Relaxed structures: Ag10Cu2Sn3Sb

One point defect at a time was put into Ag10Cu2Sn3Sb: Ag vacancy (site 6 of 10); Ag vacancy (site 7 of 10); Sb-on-Sn antisite (site 3 of 3). The perfect cell has 32 atoms. Its lattice was held, and the atoms relaxed.

Ag10Cu2Sn3Sb (Pm), relaxed in PBEsol:
{"group": "Pm", "cell": {"a": 5.925, "b": 4.67, "c": 10.172, "beta": 90.2}, "sites": [["Ag", "1a", 0.2463, 0, 0.9219], ["Ag", "1a", 0.2579, 0, 0.4186], ["Ag", "1a", 0.4986, 0, 0.1692], ["Ag", "1a", 0.5041, 0, 0.6546], ["Ag", "1a", 0.7408, 0, 0.9176], ["Ag", "1b", 0.0035, 0.5, 0.3456], ["Ag", "1b", 0.2445, 0.5, 0.0852], ["Ag", "1b", 0.7461, 0.5, 0.0811], ["Ag", "1b", 0.7515, 0.5, 0.5786], ["Ag", "1b", 0.9959, 0.5, 0.8344], ["Cu", "1a", 0.7541, 0, 0.4167], ["Cu", "1b", 0.2579, 0.5, 0.58], ["Sb", "1a", 0.0088, 0, 0.6549], ["Sn", "1a", 0.9915, 0, 0.1729], ["Sn", "1b", 0.4903, 0.5, 0.8272], ["Sn", "1b", 0.5082, 0.5, 0.3415]]}

A neutral Ag vacancy (site 6 of 10) in Ag10Cu2Sn3Sb (Pm), 32-atom cell, relaxed in r2SCAN:
31
Lattice="-6.0192 4.7075 0.0122 6.0192 4.7075 -0.0122 0.021 4.7075 -10.28" pbc="T T T"
Ag -1.533 7.061 -9.45
Ag -1.514 11.769 -9.486
Ag 1.488 7.061 -9.403
Ag 1.478 11.769 -9.442
Sn -0.043 4.695 -8.541
Ag -3.009 9.422 -8.529
Sn -0.043 9.428 -8.541
Ag 3.01 9.408 -8.542
Ag 0.026 11.769 -6.762
Sn -2.944 7.061 -6.735
Ag 0.034 7.061 -6.741
Sn 3.078 7.061 -6.718
Cu -1.437 4.692 -6.012
Ag 1.535 4.681 -5.969
Cu -1.437 9.431 -6.012
Ag 1.535 9.442 -5.969
Ag -1.487 7.061 -4.327
Cu 1.608 7.061 -4.344
Ag 4.628 7.061 -4.312
Cu -4.516 7.061 -4.237
Ag -2.95 4.701 -3.558
Ag 3.069 4.714 -3.57
Sb 0.083 4.784 -3.499
Sb 0.083 9.339 -3.499
Sn 2.884 7.061 -1.769
Ag -0.025 2.354 -1.685
Sn -3.038 7.061 -1.748
Ag -1.56 4.717 -0.868
Ag 4.459 4.698 -0.88
Ag -4.558 4.691 -0.809
Ag 1.461 4.724 -0.821

A neutral Ag vacancy (site 6 of 10) in Ag10Cu2Sn3Sb (Pm), 32-atom cell, relaxed in PBEsol:
31
Lattice="-5.9252 4.6697 0.0105 5.9252 4.6697 -0.0105 0.018 4.6697 -10.1719" pbc="T T T"
Ag -1.505 7.005 -9.354
Ag -1.486 11.674 -9.383
Ag 1.465 7.005 -9.309
Ag 1.453 11.674 -9.342
Ag -2.963 9.345 -8.453
Ag 2.962 9.334 -8.464
Sn -0.04 4.66 -8.441
Sn -0.04 9.349 -8.441
Sn -2.905 7.005 -6.688
Ag 0.032 7.005 -6.676
Sn 3.026 7.005 -6.676
Ag 0.025 11.674 -6.684
Ag 1.508 4.645 -5.9
Cu -1.427 4.655 -5.93
Cu -1.427 9.354 -5.93
Ag 1.508 9.364 -5.9
Ag -1.459 7.005 -4.29
Cu 1.568 7.005 -4.317
Ag 4.548 7.005 -4.261
Cu -4.451 7.005 -4.206
Ag -2.909 4.665 -3.517
Ag 3.016 4.674 -3.527
Sb 0.075 4.749 -3.426
Sb 0.075 9.26 -3.426
Sn 2.821 7.005 -1.762
Ag -0.02 2.335 -1.676
Sn -2.968 7.005 -1.739
Ag -1.525 4.675 -0.86
Ag 4.4 4.664 -0.871
Ag -4.481 4.659 -0.803
Ag 1.444 4.681 -0.813

A neutral Ag vacancy (site 7 of 10) in Ag10Cu2Sn3Sb (Pm), 32-atom cell, relaxed in r2SCAN:
31
Lattice="-6.0192 4.7075 0.0122 6.0192 4.7075 -0.0122 0.021 4.7075 -10.28" pbc="T T T"
Ag -1.523 7.076 -9.473
Ag -1.523 11.754 -9.473
Ag 1.471 7.036 -9.418
Ag 1.471 11.794 -9.418
Ag 2.993 9.415 -8.59
Sn -0.053 4.708 -8.498
Ag -3.019 9.415 -8.483
Sn -0.034 9.415 -8.535
Sn -2.93 7.03 -6.784
Sn 3.089 7.093 -6.796
Ag 0.094 6.92 -6.639
Ag 0.094 11.91 -6.639
Cu -1.259 9.415 -6.093
Cu -1.547 4.708 -5.971
Ag 1.531 9.415 -6.007
Ag 2.111 4.708 -5.589
Ag 4.402 6.98 -4.333
Ag -1.617 7.142 -4.32
Cu 1.534 7.094 -4.259
Cu -4.486 7.029 -4.247
Sb 0.1 4.708 -3.69
Sb -0.019 9.415 -3.607
Ag -3.02 4.708 -3.541
Sn 2.918 6.991 -1.831
Sn -3.101 7.132 -1.819
Ag -0.054 2.366 -1.743
Ag -0.054 7.049 -1.743
Ag -1.636 4.708 -0.878
Ag 4.445 4.708 -0.863
Ag -4.523 4.708 -0.822
Ag 1.433 4.708 -0.828

A neutral Ag vacancy (site 7 of 10) in Ag10Cu2Sn3Sb (Pm), 32-atom cell, relaxed in PBEsol:
31
Lattice="-5.9252 4.6697 0.0105 5.9252 4.6697 -0.0105 0.018 4.6697 -10.1719" pbc="T T T"
Ag -1.486 7.015 -9.356
Ag -1.486 11.663 -9.356
Ag 1.467 6.985 -9.322
Ag 1.467 11.694 -9.322
Ag 2.964 9.339 -8.464
Sn -0.024 4.67 -8.395
Ag -2.958 9.339 -8.436
Sn -0.027 9.339 -8.423
Sn -2.893 6.987 -6.699
Sn 3.032 7.022 -6.709
Ag 0.06 6.93 -6.61
Ag 0.06 11.749 -6.61
Cu -1.35 9.339 -5.987
Cu -1.466 4.67 -5.891
Ag 1.506 9.339 -5.915
Ag 1.795 4.67 -5.743
Ag -1.542 7.048 -4.27
Ag 4.383 6.961 -4.281
Cu -4.426 6.973 -4.234
Cu 1.499 7.036 -4.245
Ag -2.955 4.67 -3.5
Sb 0.131 4.67 -3.549
Sb -0.039 9.339 -3.53
Sn 2.889 6.925 -1.821
Sn -3.036 7.085 -1.811
Ag -0.039 2.335 -1.707
Ag -0.039 7.004 -1.707
Ag -1.578 4.67 -0.876
Ag -4.439 4.67 -0.835
Ag 1.427 4.67 -0.797
Ag 4.391 4.67 -0.836

A neutral Sb-on-Sn antisite (site 3 of 3) in Ag10Cu2Sn3Sb (Pm), 32-atom cell, relaxed in r2SCAN:
32
Lattice="-6.0192 4.7075 0.0122 6.0192 4.7075 -0.0122 0.021 4.7075 -10.28" pbc="T T T"
Ag -1.508 7.061 -9.431
Ag 1.494 7.061 -9.393
Ag -1.523 11.769 -9.436
Ag 1.485 11.769 -9.386
Sn -0.041 4.708 -8.51
Ag -3 9.412 -8.514
Sn -0.041 9.415 -8.51
Ag 3.019 9.419 -8.526
Sn -2.942 7.061 -6.737
Ag 0.038 7.061 -6.729
Sn 3.073 7.061 -6.749
Ag 0.04 11.769 -6.734
Cu -1.458 4.705 -6.009
Ag 1.564 4.708 -5.985
Cu -1.458 9.417 -6.009
Ag 1.564 9.415 -5.985
Ag 4.562 7.061 -4.363
Cu -4.439 7.061 -4.32
Ag -1.47 7.061 -4.338
Cu 1.555 7.061 -4.342
Ag -2.964 4.735 -3.571
Sb 0.068 4.707 -3.571
Ag 3.055 4.68 -3.583
Sb 0.068 9.416 -3.571
Sn -3.073 7.061 -1.775
Sb 2.939 7.061 -1.811
Ag -0.012 2.354 -1.699
Ag -0.049 7.061 -1.69
Ag -4.548 4.723 -0.764
Ag -1.576 4.719 -0.825
Ag 1.471 4.693 -0.777
Ag 4.443 4.696 -0.837

A neutral Sb-on-Sn antisite (site 3 of 3) in Ag10Cu2Sn3Sb (Pm), 32-atom cell, relaxed in PBEsol:
32
Lattice="-5.9252 4.6697 0.0105 5.9252 4.6697 -0.0105 0.018 4.6697 -10.1719" pbc="T T T"
Ag -1.485 7.005 -9.336
Ag 1.47 7.005 -9.3
Ag -1.499 11.674 -9.336
Ag 1.459 11.674 -9.298
Ag 2.967 9.345 -8.451
Sn -0.039 4.671 -8.412
Ag -2.958 9.334 -8.44
Sn -0.039 9.338 -8.412
Sn -2.9 7.005 -6.684
Ag 0.036 7.005 -6.658
Sn 3.021 7.005 -6.699
Ag 0.037 11.674 -6.664
Cu -1.443 4.669 -5.934
Ag 1.532 4.669 -5.915
Cu -1.443 9.34 -5.934
Ag 1.532 9.34 -5.915
Cu -4.386 7.005 -4.275
Ag -1.442 7.005 -4.288
Cu 1.528 7.005 -4.296
Ag 4.492 7.005 -4.311
Ag 3.01 4.647 -3.541
Ag -2.915 4.693 -3.53
Sb 0.068 4.67 -3.495
Sb 0.068 9.339 -3.495
Sn -3.023 7.005 -1.764
Sb 2.892 7.005 -1.8
Ag -0.018 2.335 -1.682
Ag -0.045 7.005 -1.673
Ag -4.477 4.683 -0.77
Ag -1.543 4.679 -0.824
Ag 1.448 4.657 -0.78
Ag 4.383 4.661 -0.835
